Relaxed structures: Ba4CrCuF12

In Ba4CrCuF12, every Cr atom was replaced by Co, Ni or Zn. Each began in the structure of Ba4CrCuF12, and the atoms and the lattice relaxed within its symmetry.

Ba4CrCuF12 (C2/m), spin-polarized, unstable to distortion according to a learned potential, relaxed in r2SCAN (VASP):
{"group": "C2/m", "cell": {"a": 5.993, "b": 15.654, "c": 5.99, "beta": 90.01}, "sites": [["Ba", "4g", 0, 0.3479, 0], ["Ba", "4h", 0, 0.1526, 0.5], ["Cr", "2a", 0, 0, 0], ["Cu", "2d", 0, 0.5, 0.5], ["F", "4g", 0, 0.1219, 0], ["F", "4h", 0, 0.3812, 0.5], ["F", "4i", 0.1295, 0, 0.7072], ["F", "4i", 0.2073, 0.5, 0.8704], ["F", "8j", 0.2479, 0.25, 0.2494]]}

Ba4CuNiF12 (C2/m), spin-polarized, relaxed in PBEsol (GPAW) (doubtful):
{"group": "C2/m", "cell": {"a": 5.778, "b": 15.868, "c": 5.779, "beta": 90.01}, "sites": [["Ba", "4g", 0, 0.3501, 0], ["Ba", "4h", 0, 0.1489, 0.5], ["Cu", "2d", 0, 0.5, 0.5], ["F", "4g", 0, 0.1207, 0], ["F", "4h", 0, 0.3819, 0.5], ["F", "4i", 0.1935, 0, 0.2874], ["F", "4i", 0.2127, 0.5, 0.1935], ["F", "8j", 0.2481, 0.25, 0.7484], ["Ni", "2a", 0, 0, 0]]}

Ba4ZnCuF12 (C2/m), spin-polarized, relaxed in PBEsol (GPAW):
{"group": "C2/m", "cell": {"a": 5.842, "b": 15.887, "c": 5.796, "beta": 91.1}, "sites": [["Ba", "4g", 0, 0.3486, 0], ["Ba", "4h", 0, 0.1494, 0.5], ["Cu", "2d", 0, 0.5, 0.5], ["F", "4g", 0, 0.1217, 0], ["F", "4h", 0, 0.3821, 0.5], ["F", "4i", 0.1764, 0, 0.7018], ["F", "4i", 0.1839, 0.5, 0.8016], ["F", "8j", 0.248, 0.2494, 0.2521], ["Zn", "2a", 0, 0, 0]]}
